Relaxed structures: Sc2Ge2Te5

One point defect at a time was put into Sc2Ge2Te5: Sc vacancy; Te vacancy (next to 3 Ge and 3 Sc); Ge interstitial. The perfect cell has 36 atoms. Its lattice was held, and the atoms relaxed.

A neutral Te vacancy (next to 3 Ge and 3 Sc) in Sc2Ge2Te5 (P-3m1), 36-atom cell, relaxed in rev-vdW-DF2 (VASP):
{"group": "P3m1", "cell": {"a": 8.339, "c": 17.063}, "sites": [["Ge", "1b", "1/3", "2/3", 0.1038], ["Ge", "1c", "2/3", "1/3", 0.8969], ["Ge", "3d", 0.2057, 0.4115, 0.892], ["Ge", "3d", 0.3072, 0.1536, 0.0985], ["Sc", "1a", 0, 0, 0.3178], ["Sc", "1a", 0, 0, 0.6889], ["Sc", "3d", 0.505, 0.0099, 0.3167], ["Sc", "3d", 0.512, 0.0241, 0.6843], ["Te", "1a", 0, 0, 0.9971], ["Te", "1b", "1/3", "2/3", 0.4005], ["Te", "1c", "2/3", "1/3", 0.2095], ["Te", "1c", "2/3", "1/3", 0.5849], ["Te", "3d", 0.0013, 0.5007, 0.9997], ["Te", "3d", 0.1668, 0.3337, 0.2047], ["Te", "3d", 0.1707, 0.3413, 0.6035], ["Te", "3d", 0.3294, 0.1647, 0.4075], ["Te", "3d", 0.3364, 0.1682, 0.7953]]}

A neutral Ge interstitial in Sc2Ge2Te5 (P-3m1), 36-atom cell, relaxed in rev-vdW-DF2 (VASP):
{"group": "P-3m1", "cell": {"a": 8.339, "c": 17.063}, "sites": [["Ge", "1b", 0, 0, 0.5], ["Ge", "2d", "1/3", "2/3", 0.1058], ["Ge", "6i", 0.1678, 0.3355, 0.8994], ["Sc", "2c", 0, 0, 0.3307], ["Sc", "6i", 0.0077, 0.5039, 0.3128], ["Te", "1a", 0, 0, 0], ["Te", "2d", "1/3", "2/3", 0.4059], ["Te", "2d", "1/3", "2/3", 0.7938], ["Te", "3e", 0, 0.5, 0], ["Te", "6i", 0.1626, 0.3252, 0.2069], ["Te", "6i", 0.1787, 0.3574, 0.5929]]}
